Relaxed structures: ZrOS

In ZrOS, one S atom in 8 was replaced by Cl or Se. All runs used one cell of 24 atoms, in which the atoms and the lattice relaxed.

Cl substituting for S in ZrOS (P213), 1 in 8, relaxed in PBE (VASP):
{"group": "R3", "cell": {"a": 8.155, "c": 19.804}, "sites": [["Cl", "3a", 0, 0, 0.6678], ["O", "3a", 0, 0, 0.3268], ["O", "3a", 0, 0, 0.8261], ["O", "9b", 0.1041, 0.3947, 0.7241], ["O", "9b", 0.108, 0.4043, 0.2262], ["S", "3a", 0, 0, 0.1666], ["S", "9b", 0.0526, 0.6083, 0.1099], ["S", "9b", 0.053, 0.6104, 0.6114], ["Zr", "3a", 0, 0, 0.0354], ["Zr", "3a", 0, 0, 0.5289], ["Zr", "9b", 0.0471, 0.4513, 0.4895], ["Zr", "9b", 0.0544, 0.4531, 0.9884]]}

Se substituting for S in ZrOS (P213), 1 in 8, relaxed in PBE (VASP):
{"group": "R3", "cell": {"a": 8.166, "c": 19.869}, "sites": [["O", "3a", 0, 0, 0.1723], ["O", "3a", 0, 0, 0.671], ["O", "9b", 0.0373, 0.2672, 0.4424], ["O", "9b", 0.0396, 0.2699, 0.943], ["S", "3a", 0, 0, 0.334], ["S", "9b", 0.1105, 0.7237, 0.2223], ["S", "9b", 0.1133, 0.7259, 0.7222], ["Se", "3a", 0, 0, 0.8297], ["Zr", "3a", 0, 0, 0.4643], ["Zr", "3a", 0, 0, 0.9659], ["Zr", "9b", 0.1185, 0.3851, 0.8457], ["Zr", "9b", 0.1195, 0.3814, 0.3453]]}
